Crystal record: In4Bi (Cmce)

In4Bi was modelled from In4Bi (C2/m) by relaxing it anew from a structure of space group Cmce.

How was it computed?
PBEsol: plane-wave DFT (VASP), gave the structure
r2SCAN: meta-GGA DFT (VASP), relaxed for itself

Computing times, on virtual CPUs of a shared Intel Xeon server
Method | k-points | One run
PBEsol (VASP) | 5×5×5 | 2.3 min on 2 CPUs
TM (VASP) | 5×5×5 | 3 min on 4 CPUs
r2SCAN (VASP) | 5×5×5 | 2 min on 6 CPUs
One run is the wall time to compute the 10-atom cell from scratch, at fixed geometry with those k-points, plus any analysis of its bands, orbitals and charges, which differs between methods.

The density of states is a broadened average over interpolated bands, and can be 20% or more from the value at the Fermi level itself.

What does the calculation predict?
Formation energy (eV/atom): PBEsol gives 0.049, r2SCAN gives 0.014
Volume per atom (Å³): PBEsol gives 28.95, r2SCAN gives 29.96
Density of states at E_F (states/eV per atom): PBEsol gives 0.44, r2SCAN gives 0.43

It has no band gap in PBEsol, and the states at the Fermi level are mainly In p and In s. With 6×6×7 k-points in place of 5×5×5, PBEsol gives a density of states at E_F of 0.52 states/eV per atom. The machine-learned potential PET-OMAD-S has no result, as it relaxes the crystal to another structure.

What is known of its stability?
In PBEsol another structure, of space group C2/m, lies 38 meV/atom lower.

Where are the atoms?
The crystal is orthorhombic (Cmce). Its primitive cell in POSCAR format:
In4Bi
1.0
5.922 -3.5716 0
5.922 3.5716 0
0 0 6.8441
In Bi
8 2
Direct
0.984 0.3027 0.3621
0.016 0.6973 0.6379
0.516 0.1973 0.8621
0.484 0.8027 0.1379
0.3027 0.984 0.6379
0.6973 0.016 0.3621
0.1973 0.516 0.1379
0.8027 0.484 0.8621
0 0 0
0.5 0.5 0.5